Relaxed structures: ScCu9Al2

One point defect at a time was put into ScCu9Al2: Al vacancy; Cu-on-Al antisite; Al-on-Cu antisite (7-fold site). The perfect cell has 36 atoms. Its lattice was held, and the atoms relaxed.

A neutral Al vacancy in ScCu9Al2 (C2/m), 36-atom cell, relaxed in r2SCAN:
35
Lattice="7.2199 -4.1684 0 0 -8.3368 0 0 2.7789 -7.874" pbc="T T T"
Cu 2.418 -4.185 -7.858
Cu 0 0.04 -7.854
Cu 4.802 -0.017 -7.858
Cu 2.39 -6.943 -7.836
Cu 0 -2.79 -7.827
Cu 4.83 -2.775 -7.836
Cu 3.623 -7.653 -5.821
Cu 5.975 -7.616 -5.841
Cu 2.45 -5.539 -5.832
Cu 3.597 -3.485 -5.821
Cu 6.012 -3.522 -5.822
Cu 1.245 -3.447 -5.841
Cu 0 -1.372 -5.823
Cu 4.77 -1.371 -5.832
Cu 1.208 0.647 -5.822
Al 4.814 -5.559 -4.415
Al 2.406 -1.39 -4.415
Cu 2.417 -6.939 -3.916
Cu 0 -2.795 -3.926
Cu 4.803 -2.771 -3.916
Al 4.882 -8.375 -3.447
Al 2.338 -4.207 -3.447
Al 0 0.074 -3.444
Cu 6.031 -10.41 -1.996
Cu 2.404 -8.358 -2.028
Cu 1.189 -6.242 -1.996
Cu 3.627 -6.242 -2.011
Cu 6 -6.244 -2.033
Cu 0 -4.183 -1.981
Cu 4.815 -4.189 -2.028
Cu 1.22 -2.076 -2.033
Cu 3.593 -2.074 -2.011
Sc 4.82 -8.339 -0.157
Sc 2.4 -4.171 -0.157
Sc 0 0.012 -0.177

A neutral Al vacancy in ScCu9Al2 (C2/m), 36-atom cell, relaxed in PBEsol:
35
Lattice="7.1948 -4.154 -0.0001 0 -8.3079 0.0001 0.0001 2.7694 -7.8528" pbc="T T T"
Cu 2.385 -6.92 -7.822
Cu 2.414 -4.17 -7.839
Cu 0 -2.777 -7.812
Cu 4.811 -2.766 -7.822
Cu 0 0.038 -7.836
Cu 4.781 -0.016 -7.839
Cu 3.61 -7.626 -5.807
Cu 5.959 -7.595 -5.83
Cu 2.436 -5.522 -5.82
Cu 3.585 -3.473 -5.808
Cu 5.993 -3.502 -5.812
Cu 1.236 -3.441 -5.83
Cu 0 -1.367 -5.811
Cu 4.759 -1.368 -5.821
Cu 1.202 0.652 -5.812
Al 4.798 -5.539 -4.424
Al 2.397 -1.385 -4.424
Cu 2.404 -6.915 -3.906
Cu 0 -2.786 -3.917
Cu 4.791 -2.762 -3.907
Al 4.896 -8.364 -3.438
Al 2.299 -4.21 -3.438
Al 0 0.11 -3.432
Cu 6.008 -10.376 -1.985
Cu 2.401 -8.329 -2.021
Cu 1.187 -6.222 -1.985
Cu 3.617 -6.224 -2.007
Cu 5.981 -6.218 -2.027
Cu 0 -4.166 -1.974
Cu 4.794 -4.175 -2.021
Cu 1.213 -2.064 -2.027
Cu 3.578 -2.07 -2.008
Sc 4.805 -8.311 -0.131
Sc 2.39 -4.157 -0.131
Sc 0 0.013 -0.132

A neutral Cu-on-Al antisite in ScCu9Al2 (C2/m), 36-atom cell, relaxed in r2SCAN:
36
Lattice="7.2199 -4.1684 0 0 -8.3368 0 0 2.7789 -7.874" pbc="T T T"
Cu 2.407 -6.947 -7.864
Cu 4.813 -2.779 -7.864
Sc 0 -5.55 -7.802
Cu 0 -2.777 -7.847
Cu 5.995 -7.65 -5.852
Cu 2.414 -5.539 -5.85
Cu 1.225 -3.482 -5.852
Cu 6.032 -3.486 -5.851
Cu 4.806 -1.371 -5.85
Cu 1.188 0.682 -5.851
Cu 3.624 -7.652 -5.826
Cu 3.596 -3.484 -5.826
Cu 0 -1.369 -5.83
Cu 0 -5.558 -4.399
Al 4.816 -5.557 -4.439
Al 2.404 -1.389 -4.439
Cu 2.378 -6.932 -3.936
Cu 0 -2.809 -3.941
Cu 4.842 -2.763 -3.936
Al 4.888 -8.382 -3.456
Al 2.331 -4.214 -3.456
Al 0 0.086 -3.448
Cu 6.033 -10.414 -2.003
Cu 2.412 -8.358 -2.042
Cu 1.187 -6.246 -2.003
Cu 3.631 -6.246 -2.042
Cu 6.002 -6.236 -2.043
Cu 0 -4.185 -2.005
Cu 4.808 -4.189 -2.042
Cu 1.218 -2.067 -2.043
Cu 3.589 -2.078 -2.042
Sc 4.822 -8.34 -0.038
Cu 2.425 -6.956 -0.012
Sc 2.397 -4.171 -0.038
Cu 0 -2.761 -0.013
Cu 4.795 -2.787 -0.012

A neutral Cu-on-Al antisite in ScCu9Al2 (C2/m), 36-atom cell, relaxed in PBEsol:
36
Lattice="7.1948 -4.154 -0.0001 0 -8.3079 0.0001 0.0001 2.7694 -7.8528" pbc="T T T"
Cu 0 -2.768 -7.833
Sc 0 -5.531 -7.703
Cu 3.611 -7.625 -5.815
Cu 5.975 -7.625 -5.84
Cu 2.405 -5.521 -5.84
Cu 1.22 -3.471 -5.84
Cu 3.584 -3.471 -5.815
Cu 6.011 -3.472 -5.842
Cu 0 -1.365 -5.819
Cu 4.79 -1.367 -5.84
Cu 1.184 0.682 -5.842
Cu 0 -5.539 -4.413
Al 4.8 -5.538 -4.445
Al 2.395 -1.384 -4.445
Cu 2.364 -6.906 -3.93
Cu 0 -2.801 -3.934
Cu 4.831 -2.752 -3.93
Al 4.887 -8.362 -3.437
Al 2.308 -4.208 -3.437
Al 0 0.103 -3.426
Cu 6.011 -10.379 -1.996
Cu 2.407 -8.328 -2.04
Cu 1.184 -6.224 -1.997
Cu 3.619 -6.227 -2.041
Cu 5.983 -6.212 -2.041
Cu 0 -4.169 -2.001
Cu 4.788 -4.174 -2.041
Cu 1.212 -2.059 -2.041
Cu 3.576 -2.073 -2.041
Cu 2.4 -9.692 0
Sc 4.806 -8.311 -0.001
Cu 2.417 -6.932 -0.016
Cu 4.795 -5.538 0
Sc 2.388 -4.157 -0.001
Cu 0 -2.751 -0.017
Cu 4.777 -2.778 -0.016

A neutral Al-on-Cu antisite (7-fold site) in ScCu9Al2 (C2/m), 36-atom cell, relaxed in r2SCAN:
36
Lattice="7.2199 -4.1684 0 0 -8.3368 0 0 2.7789 -7.874" pbc="T T T"
Cu 2.412 -6.933 -7.868
Cu 7.212 -6.947 -7.853
Cu 4.796 -2.786 -7.87
Sc 7.208 -9.75 -7.783
Sc 4.817 -5.562 -7.826
Sc 2.416 -1.364 -7.767
Cu 6.033 -3.475 -5.853
Cu 1.182 0.683 -5.861
Cu 3.621 -7.655 -5.843
Cu 5.987 -7.643 -5.84
Cu 2.407 -5.537 -5.844
Cu 7.205 -5.532 -5.85
Cu 1.219 -3.481 -5.843
Cu 3.592 -3.483 -5.839
Cu 4.808 -1.365 -5.848
Al 7.197 -9.71 -4.516
Al 4.799 -5.572 -4.47
Al 2.409 -1.374 -4.467
Cu 2.36 -6.937 -3.946
Cu 0.005 -2.763 -3.943
Cu 4.812 -2.782 -3.944
Al 4.819 -8.337 -3.405
Al 7.191 -4.211 -3.446
Al 2.43 -4.121 -3.445
Cu 6.048 -10.423 -2.054
Cu 3.641 -6.242 -2.061
Cu 0.014 -4.193 -2.057
Cu 2.412 -8.37 -2.05
Al 1.207 -6.253 -1.962
Cu 6.007 -6.247 -2.032
Cu 4.826 -4.191 -2.036
Cu 1.232 -2.087 -2.031
Cu 3.603 -2.076 -2.035
Cu 4.824 -11.111 -0.027
Cu 2.431 -6.955 -0.002
Cu 7.217 -6.96 -0.028

A neutral Al-on-Cu antisite (7-fold site) in ScCu9Al2 (C2/m), 36-atom cell, relaxed in PBEsol:
36
Lattice="7.1948 -4.154 -0.0001 0 -8.3079 0.0001 0.0001 2.7694 -7.8528" pbc="T T T"
Cu 2.427 -4.163 -7.851
Cu 2.406 -6.906 -7.848
Cu 7.183 -6.92 -7.83
Sc 4.8 -5.543 -7.813
Sc 2.41 -1.354 -7.751
Sc 7.18 -1.414 -7.77
Cu 1.177 0.682 -5.852
Cu 3.606 -7.626 -5.825
Cu 5.966 -7.617 -5.821
Cu 2.398 -5.517 -5.827
Cu 7.179 -5.513 -5.831
Cu 1.214 -3.467 -5.832
Cu 3.58 -3.469 -5.821
Cu 6.009 -3.463 -5.842
Cu 4.789 -1.361 -5.836
Al 7.171 -9.676 -4.53
Al 4.78 -5.554 -4.482
Al 2.402 -1.365 -4.476
Cu 2.336 -6.912 -3.934
Cu 0.011 -2.756 -3.93
Cu 4.8 -2.768 -3.932
Al 4.805 -8.31 -3.372
Al 7.16 -4.205 -3.42
Al 2.427 -4.097 -3.419
Cu 3.631 -6.223 -2.061
Cu 6.029 -10.389 -2.043
Cu 2.41 -8.341 -2.043
Cu 5.988 -6.226 -2.023
Cu 0.015 -4.18 -2.047
Cu 4.809 -4.176 -2.028
Cu 1.228 -2.079 -2.02
Cu 3.592 -2.071 -2.025
Al 1.205 -6.232 -1.947
Cu 4.809 -11.072 -0.021
Cu 7.192 -6.94 -0.024
Cu 4.776 -5.547 0.001
